Relaxed structures: NbRh3

Biaxial strain was applied to NbRh3 in the (111) plane. Positive strain is tensile. The atoms and the rest of the lattice relaxed, so that the only stress is the imposed one.

NbRh3 (Pm-3m), relaxed in MS0 (VASP):
{"group": "Pm-3m", "cell": {"a": 3.854}, "sites": [["Nb", "1a", 0, 0, 0], ["Rh", "3c", 0, 0.5, 0.5]]}

NbRh3 (Pm-3m), -1% biaxial strain in the (111) plane, relaxed in r2SCAN (our DFT code):
{"group": "R-3m", "cell": {"a": 5.413, "c": 6.734}, "sites": [["Nb", "3a", 0, 0, 0], ["Rh", "9e", 0, 0.5, 0]]}

NbRh3 (Pm-3m), -1% biaxial strain in the (111) plane, relaxed in PBEsol (our DFT code):
{"group": "R-3m", "cell": {"a": 5.384, "c": 6.697}, "sites": [["Nb", "3a", 0, 0, 0], ["Rh", "9e", 0, 0.5, 0]]}

NbRh3 (Pm-3m), -1% biaxial strain in the (111) plane, relaxed in MS0 (VASP):
{"group": "R-3m", "cell": {"a": 5.396, "c": 6.709}, "sites": [["Nb", "3a", 0, 0, 0], ["Rh", "9e", 0, 0.5, 0]]}

NbRh3 (Pm-3m), -1% biaxial strain in the (111) plane, relaxed in r2SCAN+SOC (our DFT code):
{"group": "R-3m", "cell": {"a": 5.414, "c": 6.735}, "sites": [["Nb", "3a", 0, 0, 0], ["Rh", "9e", 0, 0.5, 0]]}

NbRh3 (Pm-3m), -1% biaxial strain in the (111) plane, relaxed in HISS (our DFT code):
{"group": "R-3m", "cell": {"a": 5.368, "c": 6.675}, "sites": [["Nb", "3a", 0, 0, 0], ["Rh", "9e", 0, 0.5, 0]]}

NbRh3 (Pm-3m), -1% biaxial strain in the (111) plane, relaxed in HSE06 (our DFT code):
{"group": "R-3m", "cell": {"a": 5.383, "c": 6.695}, "sites": [["Nb", "3a", 0, 0, 0], ["Rh", "9e", 0, 0.5, 0]]}

NbRh3 (Pm-3m), -2% biaxial strain in the (111) plane, relaxed in r2SCAN (our DFT code):
{"group": "R-3m", "cell": {"a": 5.359, "c": 6.771}, "sites": [["Nb", "3a", 0, 0, 0], ["Rh", "9e", 0, 0.5, 0]]}

NbRh3 (Pm-3m), -2% biaxial strain in the (111) plane, relaxed in PBEsol (our DFT code):
{"group": "R-3m", "cell": {"a": 5.33, "c": 6.733}, "sites": [["Nb", "3a", 0, 0, 0], ["Rh", "9e", 0, 0.5, 0]]}

NbRh3 (Pm-3m), -2% biaxial strain in the (111) plane, relaxed in MS0 (VASP):
{"group": "R-3m", "cell": {"a": 5.342, "c": 6.744}, "sites": [["Nb", "3a", 0, 0, 0], ["Rh", "9e", 0, 0.5, 0]]}

NbRh3 (Pm-3m), -2% biaxial strain in the (111) plane, relaxed in r2SCAN+SOC (our DFT code):
{"group": "R-3m", "cell": {"a": 5.359, "c": 6.772}, "sites": [["Nb", "3a", 0, 0, 0], ["Rh", "9e", 0, 0.5, 0]]}

NbRh3 (Pm-3m), -2% biaxial strain in the (111) plane, relaxed in HISS (our DFT code):
{"group": "R-3m", "cell": {"a": 5.313, "c": 6.71}, "sites": [["Nb", "3a", 0, 0, 0], ["Rh", "9e", 0, 0.5, 0]]}

NbRh3 (Pm-3m), -2% biaxial strain in the (111) plane, relaxed in HSE06 (our DFT code):
{"group": "R-3m", "cell": {"a": 5.329, "c": 6.731}, "sites": [["Nb", "3a", 0, 0, 0], ["Rh", "9e", 0, 0.5, 0]]}

NbRh3 (Pm-3m), -3% biaxial strain in the (111) plane, relaxed in r2SCAN (our DFT code):
{"group": "R-3m", "cell": {"a": 5.304, "c": 6.809}, "sites": [["Nb", "3a", 0, 0, 0], ["Rh", "9e", 0, 0.5, 0]]}

NbRh3 (Pm-3m), -3% biaxial strain in the (111) plane, relaxed in PBEsol (our DFT code):
{"group": "R-3m", "cell": {"a": 5.275, "c": 6.771}, "sites": [["Nb", "3a", 0, 0, 0], ["Rh", "9e", 0, 0.5, 0]]}

NbRh3 (Pm-3m), -3% biaxial strain in the (111) plane, relaxed in LDA (VASP):
{"group": "R-3m", "cell": {"a": 5.254, "c": 6.749}, "sites": [["Nb", "3a", 0, 0, 0], ["Rh", "9e", 0, 0.5, 0]]}

NbRh3 (Pm-3m), -3% biaxial strain in the (111) plane, relaxed in MS0 (VASP):
{"group": "R-3m", "cell": {"a": 5.287, "c": 6.779}, "sites": [["Nb", "3a", 0, 0, 0], ["Rh", "9e", 0, 0.5, 0]]}

NbRh3 (Pm-3m), -3% biaxial strain in the (111) plane, relaxed in r2SCAN+SOC (our DFT code):
{"group": "R-3m", "cell": {"a": 5.304, "c": 6.81}, "sites": [["Nb", "3a", 0, 0, 0], ["Rh", "9e", 0, 0.5, 0]]}

NbRh3 (Pm-3m), -3% biaxial strain in the (111) plane, relaxed in HISS (our DFT code):
{"group": "R-3m", "cell": {"a": 5.259, "c": 6.747}, "sites": [["Nb", "3a", 0, 0, 0], ["Rh", "9e", 0, 0.5, 0]]}

NbRh3 (Pm-3m), -3% biaxial strain in the (111) plane, relaxed in HSE06 (our DFT code):
{"group": "R-3m", "cell": {"a": 5.274, "c": 6.768}, "sites": [["Nb", "3a", 0, 0, 0], ["Rh", "9e", 0, 0.5, 0]]}

NbRh3 (Pm-3m), -3% biaxial strain in the (111) plane, other dimensions held, relaxed in r2SCAN (our DFT code):
{"group": "R-3m", "cell": {"a": 5.304, "c": 6.697}, "sites": [["Nb", "3a", 0, 0, 0], ["Rh", "9e", 0, 0.5, 0]]}

NbRh3 (Pm-3m), -3% biaxial strain in the (111) plane, other dimensions held, relaxed in PBEsol (our DFT code):
{"group": "R-3m", "cell": {"a": 5.275, "c": 6.661}, "sites": [["Nb", "3a", 0, 0, 0], ["Rh", "9e", 0, 0.5, 0]]}

NbRh3 (Pm-3m), -3% biaxial strain in the (111) plane, other dimensions held, relaxed in MS0 (VASP):
{"group": "R-3m", "cell": {"a": 5.287, "c": 6.676}, "sites": [["Nb", "3a", 0, 0, 0], ["Rh", "9e", 0, 0.5, 0]]}

NbRh3 (Pm-3m), -3% biaxial strain in the (111) plane, other dimensions held, relaxed in r2SCAN+SOC (our DFT code):
{"group": "R-3m", "cell": {"a": 5.304, "c": 6.697}, "sites": [["Nb", "3a", 0, 0, 0], ["Rh", "9e", 0, 0.5, 0]]}

NbRh3 (Pm-3m), -3% biaxial strain in the (111) plane, other dimensions held, relaxed in HISS (our DFT code):
{"group": "R-3m", "cell": {"a": 5.259, "c": 6.64}, "sites": [["Nb", "3a", 0, 0, 0], ["Rh", "9e", 0, 0.5, 0]]}

NbRh3 (Pm-3m), -3% biaxial strain in the (111) plane, other dimensions held, relaxed in HSE06 (our DFT code):
{"group": "R-3m", "cell": {"a": 5.274, "c": 6.66}, "sites": [["Nb", "3a", 0, 0, 0], ["Rh", "9e", 0, 0.5, 0]]}
